Sc4As3Te (Cmmm)

Sc4As3Te was derived from Sc4As3S (Cmmm) by replacing S by Te.

The geometry is from r2SCAN (our DFT code, 500 eV cutoff) under symmetry constraints. Values from PBEsol (our DFT code) follow a separate relaxation.

Computing times, on virtual CPUs of a shared AMD EPYC server
Method | k-points | One run
r2SCAN (our DFT code) | 7×7×11 | 1.7 min on 1 CPU
PBEsol (our DFT code) | 7×7×11 | 58 s on 1 CPU
MS0 (VASP) | 7×7×11 | not given
r2SCAN+rVV10 (VASP) | 7×7×11 | not given
HSE06 (our DFT code) | 6×6×9 | 1.7 min on 8 CPUs
HISS+SOC (our DFT code) | 6×6×9 | 5.1 min on 16 CPUs
One run is the wall time to compute the 8-atom cell from scratch, at fixed geometry with those k-points, plus any analysis of its bands, orbitals and charges, which differs between methods.

The resistivity is only the part that phonons cause in a perfect, ordered crystal, by the Boltzmann equation with harmonic phonons and no thermal expansion. In tests, half of 74 compounds measured 1.1 to 2 times r2SCAN's value, or 1.2 to 2.1 times PBEsol's, in part from their defects. A quarter measured more, carbides often several times as much, and a few about a third less than was computed. The mean over directions is the inverse of the mean conductivity, and is near a polycrystal's value.

The crystal is orthorhombic (Cmmm). Its primitive cell in JSON:
{"lattice_angstrom": [[3.9556, -5.5738, 0.0], [3.9556, 5.5738, 0.0], [0.0, 0.0, 3.9315]], "species": ["Te", "Sc", "Sc", "Sc", "Sc", "As", "As", "As"], "fractional": [[0.0, 0.0, 0.5], [0.27, 0.27, 0.0], [0.73, 0.73, 0.0], [0.7408, 0.2592, 0.5], [0.2592, 0.7408, 0.5], [0.5, 0.5, 0.5], [0.0, 0.5, 0.0], [0.5, 0.0, 0.0]]}

Formation energy (eV/atom): r2SCAN gives −1.567, PBEsol gives −1.386
Volume per atom (Å³): r2SCAN gives 21.67, PBEsol gives 20.91
Resistivity from phonons at 300 K (mean over directions), in μΩ cm: r2SCAN gives 18.9, PBEsol gives 18.3
Bulk modulus (GPa): PBEsol gives 87

It has no band gap in r2SCAN, and the states at the Fermi level are mainly Sc d. It has none in HSE06 or HISS+SOC either.

At 0 K, r2SCAN finds no imaginary vibration in a supercell of 128 atoms.